LaAlGa2O6 (R-3)

LaAlGa2O6 was built from LaAlB2O6 (R-3) by replacing B by Ga.

The geometry is from PBEsol (VASP, 520 eV cutoff) under symmetry constraints. Single-point runs followed with the hybrid HSE06 (VASP). Values from the machine-learned potential MACE-MPA-0 and r2SCAN (VASP) follow a separate relaxation.

Computing times, on virtual CPUs of a shared AMD EPYC server
Method | k-points | One run
PBEsol (VASP) | 7×7×7 | 4.7 min on 1 CPU
r2SCAN (VASP) | 7×7×7 | 3.8 min on 4 CPUs
HSE06 (VASP) | 3×3×3 | 11 min on 6 CPUs
HSE06+BSE (VASP) | 6×6×6 | 31 min on 16 CPUs
MACE-MPA-0 | n/a | under 1 s on 1 CPU
One run is the wall time to compute the 10-atom cell from scratch, at fixed geometry with those k-points, plus any analysis of its bands, orbitals and charges, which differs between methods. Semilocal runs correct the energies, forces and stresses of HSE06 (VASP) for a coarse k-mesh, and a single run's time leaves them out. The time of a method with +BSE in its name includes its semilocal bands and screening, but not the run whose gap it borrows.

An atom moved by 0.9 Å as the cell relaxed, so its bonds may not be those that it was built with. The HSE06 k-mesh is coarse, which can put its gap about 0.05 eV off.

Band gap (eV): PBEsol gives 3.78, HSE06 gives 5.46, r2SCAN gives 4.36
Formation energy (eV/atom): PBEsol gives −2.630, MACE-MPA-0 gives −2.681, r2SCAN gives −2.810
Volume per atom (Å³): PBEsol gives 12.37, MACE-MPA-0 gives 12.77, r2SCAN gives 12.44
Bulk modulus (GPa): MACE-MPA-0 gives 137
Harmonic-mean electron mass (m_e): PBEsol gives 0.405, HSE06 gives 0.420, r2SCAN gives 0.436
Harmonic-mean hole mass (m_e): PBEsol gives 1.65, HSE06 gives 1.55, r2SCAN gives 1.63

In PBEsol the gap is indirect; the valence edge is mainly O p; the conduction edge is mainly Ga s and O s. Excitons were added by the Bethe-Salpeter equation (HSE06+BSE, in VASP), on PBEsol bands moved rigidly to the gap of HSE06. The equation's k-mesh and limited bands can put its refractive index 5% off, or 10% near the absorption edge. HSE06's gap is often 1 to 3 eV too narrow in a wide-gap crystal, and about 1 eV in a thin film, which puts the excitons too low by as much, and an index up to 15% too high. In HSE06+BSE, the mean refractive index at 589 nm is 1.93.

At 0 K, MACE-MPA-0 finds no imaginary vibration in a supercell of 80 atoms.

The crystal is trigonal, R-3 (No. 148, hexagonal axes), with a = 5.034 Å, c = 16.917 Å. Its sites are Ga 6c (0, 0, 0.1831); O 18f (0.0037, 0.3510, 0.2285); Al 3b (0, 0, 1/2); La 3a (0, 0, 0). La has 6 O at 2.42 Å; Al has 6 O at 1.93 Å; Ga has 6 O at 1.92 to 2.12 Å.